Triclinic Zn2CdHg2Se2Te3 from first principles

This crystal was built from Cd3Hg2Se2Te3 (Cm; itself made from CdTe by substitution) by replacing 66.7% of the Cd by Zn in an ordered pattern, then rearranging the Zn and Cd atoms into a pattern of space group P1.

How was it computed?
We optimised the atoms and lattice with plane-wave PBEsol in GPAW. We then ran the hybrid HSE06 (VASP) on the result.

Computing times, on virtual CPUs of a shared Intel Xeon server
Method | k-points | One run
PBEsol (GPAW) | 3×3×3 | 9.6 min on 8 CPUs
r2SCAN (VASP) | 3×3×3 | not given
HSE06 (VASP) | 2×2×1 | not given
r2SCAN0 (VASP) | 2×2×1 | not given
One run is the wall time to compute the 20-atom cell from scratch, at fixed geometry with those k-points, plus any analysis of its bands, orbitals and charges, which differs between methods.

Spin-orbit coupling is left out of the properties listed below, though the crystal holds Hg and Te.

Where are the atoms?
The crystal is triclinic (P1). Its primitive cell in POSCAR format:
Zn2CdHg2Se2Te3
1.0
-7.2013 2.1926 -0.009
-0.0048 8.7542 -0.0013
-1.9735 -2.1861 -9.2831
Se Zn Cd Te Hg
4 4 2 6 4
Direct
0.7645 0.1146 0.2321
0.7635 0.619 0.2294
0.3296 0.9322 0.0503
0.3431 0.4213 0.0343
0.0047 0.0014 0.0077
0.0097 0.4992 0.0067
0.5881 0.3079 0.8118
0.1943 0.6016 0.6109
0.5929 0.8019 0.8117
0.1863 0.1077 0.6112
0.9294 0.2372 0.8738
0.9612 0.7253 0.863
0.554 0.0363 0.6576
0.5411 0.5173 0.6534
0.1639 0.8102 0.4531
0.1536 0.3362 0.4515
0.803 0.8949 0.3887
0.7943 0.3989 0.3846
0.4103 0.6895 0.1816
0.4125 0.1974 0.1866

What does the calculation predict?
Property | Method and value
Band gap (eV) | PBEsol gives 0.11, HSE06 gives 1.01
Formation energy (eV/atom) | PBEsol gives −0.347
Volume per atom (Å³) | PBEsol gives 29.25

The PBEsol gap is so narrow that the bands may be crossed or inverted. r2SCAN0 typically makes a semiconductor's gap 0.7 eV too wide. The hybrid r2SCAN0 in the program VASP disagrees on the band gap, giving 1.75 eV.

What is known of its stability?
At 0 K, the machine-learned potential PET-OMAD-S finds no imaginary vibration in a supercell of 80 atoms.